Relaxed structures: Ag6SiSO8

In Ag6SiSO8, one Ag atom in 12 (5-fold site) was replaced by Cu or Hg. All runs used one cell of 32 atoms, in which the atoms and the lattice relaxed.

Ag6SiSO8 (I41/amd), relaxed in r2SCAN+D3(BJ):
{"group": "I4_1/amd", "origin": 2, "cell": {"a": 6.885, "c": 17.993}, "sites": [["Ag", "8e", 0, 0.25, 0.1419], ["Ag", "16f", 0.2072, 0, 0.5], ["O", "16h", 0, 0.0528, 0.3238], ["O", "16h", 0, 0.0739, 0.9225], ["S", "4a", 0, 0.25, 0.875], ["Si", "4b", 0, 0.25, 0.375]]}

Ag6SiSO8 (I41/amd), relaxed in PBE0:
{"group": "I4_1/amd", "origin": 2, "cell": {"a": 7.065, "c": 18.008}, "sites": [["Ag", "8e", 0, 0.25, 0.1202], ["Ag", "16f", 0.207, 0, 0], ["O", "16h", 0, 0.0598, 0.8226], ["O", "16h", 0, 0.0791, 0.4223], ["S", "4b", 0, 0.25, 0.375], ["Si", "4a", 0, 0.25, 0.875]]}

Cu substituting for Ag (5-fold site) in Ag6SiSO8 (I41/amd), 1 in 12, relaxed in r2SCAN:
32
Lattice="0 -6.9049 -0.0177 -6.9075 0 0 3.4537 -3.4759 -8.9344" pbc="T T T"
Si 0.015 -6.985 -8.892
S 3.431 -3.499 -8.918
Ag 0.051 -3.439 -8.596
O -1.392 -6.89 -8.051
O -3.556 -4.762 -8.134
O -3.514 -9.245 -8.012
O 1.3 -7.164 -7.869
Ag -1.433 -8.649 -6.716
Cu 1.353 -8.649 -6.716
Ag -1.461 -5.196 -6.707
Ag 1.412 -5.196 -6.707
O 1.3 -3.229 -5.546
O -3.514 -8.052 -5.421
O -1.392 -3.503 -5.364
O -3.556 -5.631 -5.28
Ag 0.051 -6.953 -4.819
S -3.476 -6.893 -4.497
Si 0.015 -3.408 -4.523
Ag -3.487 -3.379 -4.214
O -2.211 -6.903 -3.719
O 0.161 -4.803 -3.672
O -4.631 -6.965 -3.568
O -0.013 -2.103 -3.529
Ag -5.142 -4.864 -2.272
Ag -1.67 -4.898 -2.321
Ag -1.688 -2.052 -2.209
Ag -5.124 -2.019 -2.16
O -3.467 -4.813 -0.951
O -1.178 -6.856 -0.93
O -5.665 -6.919 -0.779
O -3.293 -2.113 -0.809
Ag -0.034 -3.538 -0.267

Cu substituting for Ag (5-fold site) in Ag6SiSO8 (I41/amd), 1 in 12, relaxed in PBEsol:
32
Lattice="0 -6.8305 -0.021 -6.8224 0 0 3.4112 -3.4427 -8.9245" pbc="T T T"
Si 0.017 -6.912 -8.884
S 3.389 -3.463 -8.91
Ag 0.041 -3.412 -8.536
O -3.513 -4.724 -8.106
O -3.448 -9.117 -8.015
O -1.397 -6.808 -8.03
O 1.323 -7.087 -7.873
Ag -1.394 -8.559 -6.712
Cu 1.354 -8.559 -6.712
Ag -1.43 -5.143 -6.701
Ag 1.39 -5.143 -6.701
O 1.323 -3.2 -5.529
O -3.448 -8 -5.409
O -1.397 -3.479 -5.373
O -3.513 -5.563 -5.296
Ag 0.041 -6.875 -4.866
S -3.434 -6.824 -4.493
Si 0.017 -3.375 -4.519
Ag -3.433 -3.362 -4.141
O -2.174 -6.812 -3.69
O 0.153 -4.775 -3.652
O -4.609 -6.895 -3.574
O -0.033 -2.048 -3.536
Ag -5.085 -4.814 -2.266
Ag -1.657 -4.834 -2.305
Ag -5.068 -2.01 -2.173
Ag -1.674 -2.03 -2.212
O -1.198 -6.78 -0.925
O -3.444 -4.797 -0.942
O -5.585 -6.863 -0.809
O -3.258 -2.069 -0.826
Ag -0.022 -3.482 -0.337

Cu substituting for Ag (5-fold site) in Ag6SiSO8 (I41/amd), 1 in 12, relaxed in r2SCAN+D3(BJ):
32
Lattice="0 -6.8669 -0.0127 -6.8545 0 0 3.4273 -3.4504 -8.8928" pbc="T T T"
S 3.403 -3.475 -8.875
Si 0.016 -6.939 -8.847
Ag 0.054 -3.409 -8.537
O -3.529 -4.742 -8.102
O -3.497 -9.191 -7.957
O -1.392 -6.852 -8.014
O 1.301 -7.113 -7.83
Ag -1.418 -8.596 -6.681
Cu 1.359 -8.596 -6.681
Ag -1.458 -5.163 -6.674
Ag 1.401 -5.163 -6.674
O 1.301 -3.213 -5.519
O -3.497 -8.002 -5.405
O -1.392 -3.473 -5.335
O -3.529 -5.584 -5.246
Ag 0.054 -6.917 -4.812
S -3.451 -6.851 -4.473
Si 0.016 -3.387 -4.502
Ag -3.461 -3.353 -4.167
O -2.185 -6.871 -3.701
O 0.154 -4.786 -3.66
O -4.601 -6.926 -3.541
O -0.005 -2.083 -3.511
Ag -1.658 -4.87 -2.314
Ag -5.107 -4.842 -2.256
Ag -1.68 -2.033 -2.2
Ag -5.085 -2.006 -2.142
O -1.174 -6.817 -0.928
O -3.432 -4.792 -0.945
O -5.612 -6.871 -0.768
O -3.273 -2.09 -0.796
Ag -0.034 -3.522 -0.289

Cu substituting for Ag (5-fold site) in Ag6SiSO8 (I41/amd), 1 in 12, relaxed in PBE0:
32
Lattice="0 -6.9892 -0.0343 -7.0815 0 0 3.5407 -3.5398 -8.9291" pbc="T T T"
Si 0.009 -7.084 -8.899
S 3.529 -3.564 -8.92
Ag 0.053 -3.515 -8.762
O -3.562 -9.388 -8.051
O -3.648 -4.808 -8.123
O -1.386 -6.977 -8.043
O 1.277 -7.266 -7.858
Ag -1.487 -8.77 -6.727
Cu 1.331 -8.77 -6.727
Ag -1.483 -5.276 -6.71
Ag 1.462 -5.276 -6.71
O 1.277 -3.285 -5.562
O -3.562 -8.152 -5.403
O -1.386 -3.575 -5.376
O -3.648 -5.743 -5.296
Ag 0.053 -7.037 -4.657
S -3.552 -6.987 -4.499
Si 0.009 -3.468 -4.521
Ag -3.59 -3.437 -4.415
O -2.3 -6.967 -3.718
O -4.71 -7.066 -3.586
O 0.172 -4.845 -3.647
O -0.027 -2.174 -3.515
Ag -1.713 -4.978 -2.317
Ag -5.26 -4.924 -2.285
Ag -1.72 -2.088 -2.205
Ag -5.254 -2.034 -2.173
O -3.568 -4.838 -0.976
O -1.169 -6.935 -0.938
O -5.841 -7.034 -0.806
O -3.368 -2.167 -0.843
Ag -0.05 -3.575 -0.075

Hg substituting for Ag (5-fold site) in Ag6SiSO8 (I41/amd), 1 in 12, relaxed in r2SCAN:
32
Lattice="0 -7.0188 0.0184 -6.8895 0 0 3.4447 -3.4834 -9.0675" pbc="T T T"
S 3.434 -3.486 -9.056
Ag -0.017 -3.503 -8.773
O -3.472 -9.295 -8.16
O 1.394 -6.981 -8.177
O -3.442 -4.702 -8.207
O -1.339 -7.001 -8.123
Ag -1.457 -8.754 -6.785
Hg 1.368 -8.754 -6.785
Ag -1.413 -5.245 -6.794
Ag 1.447 -5.245 -6.794
O -1.339 -3.488 -5.464
O -3.472 -8.213 -5.409
O -3.442 -5.787 -5.38
O 1.394 -3.508 -5.411
Ag -0.017 -6.986 -4.814
S -3.455 -7.003 -4.532
Si -0.001 -3.497 -4.509
Ag -3.407 -3.507 -4.209
O -4.666 -7.008 -3.676
O -2.241 -7.035 -3.682
O -0.006 -4.863 -3.601
O 0.004 -2.122 -3.612
Ag -1.72 -4.953 -2.251
Ag -5.162 -4.949 -2.26
Ag -5.164 -2.052 -2.269
Ag -1.717 -2.057 -2.26
O -3.441 -4.884 -0.908
O -3.451 -2.143 -0.919
O -5.686 -6.989 -0.82
O -1.222 -7.017 -0.825
Ag 0.038 -3.499 -0.311
Si -3.446 -3.509 -0.011

Hg substituting for Ag (5-fold site) in Ag6SiSO8 (I41/amd), 1 in 12, relaxed in PBEsol:
32
Lattice="0 -6.9549 0.0206 -6.7988 0 0 3.3994 -3.4487 -9.0378" pbc="T T T"
S 3.393 -3.448 -9.025
Ag -0.012 -3.468 -8.686
O 1.408 -6.886 -8.157
O -3.387 -4.669 -8.168
O -3.423 -9.183 -8.124
O -1.351 -6.94 -8.086
Ag -1.431 -8.672 -6.76
Hg 1.353 -8.672 -6.76
Ag -1.39 -5.195 -6.771
Ag 1.424 -5.195 -6.771
O -1.351 -3.449 -5.455
O -3.423 -8.161 -5.397
O -3.387 -5.72 -5.373
O 1.408 -3.504 -5.384
Ag -0.012 -6.921 -4.856
S -3.406 -6.941 -4.517
Si -0.003 -3.471 -4.493
Ag -3.368 -3.485 -4.134
O -2.187 -6.976 -3.659
O -4.627 -6.941 -3.659
O -0.024 -4.847 -3.578
O 0.007 -2.074 -3.607
Ag -5.103 -2.042 -2.269
Ag -1.697 -2.044 -2.255
Ag -5.097 -4.896 -2.248
Ag -1.704 -4.899 -2.235
O -3.392 -4.867 -0.897
O -3.423 -2.094 -0.925
O -1.227 -6.955 -0.824
O -5.587 -6.919 -0.824
Ag 0.032 -3.456 -0.369
Si -3.402 -3.47 -0.01

Hg substituting for Ag (5-fold site) in Ag6SiSO8 (I41/amd), 1 in 12, relaxed in r2SCAN+D3(BJ):
32
Lattice="0 -6.9646 0.0169 -6.8506 0 0 3.4253 -3.4584 -9.0356" pbc="T T T"
S 3.416 -3.46 -9.027
Ag -0.017 -3.478 -8.723
O 1.395 -6.926 -8.155
O -3.423 -4.674 -8.179
O -3.449 -9.215 -8.134
O -1.341 -6.947 -8.099
Ag -1.452 -8.688 -6.762
Hg 1.364 -8.688 -6.762
Ag -1.409 -5.205 -6.77
Ag 1.438 -5.205 -6.77
O -3.449 -8.16 -5.39
O -3.423 -5.737 -5.361
O -1.341 -3.464 -5.442
O 1.395 -3.485 -5.386
Ag -0.017 -6.933 -4.818
S -3.435 -6.951 -4.513
Si -0.002 -3.471 -4.493
Ag -3.388 -3.482 -4.172
O -4.646 -6.957 -3.66
O -2.224 -6.982 -3.663
O -0.007 -4.837 -3.59
O 0.003 -2.093 -3.606
Ag -5.131 -4.914 -2.253
Ag -5.135 -2.031 -2.264
Ag -1.706 -2.038 -2.252
Ag -1.71 -4.922 -2.241
O -3.422 -4.86 -0.899
O -3.432 -2.115 -0.915
O -1.22 -6.96 -0.829
O -5.649 -6.935 -0.826
Ag 0.037 -3.471 -0.333
Si -3.427 -3.481 -0.012
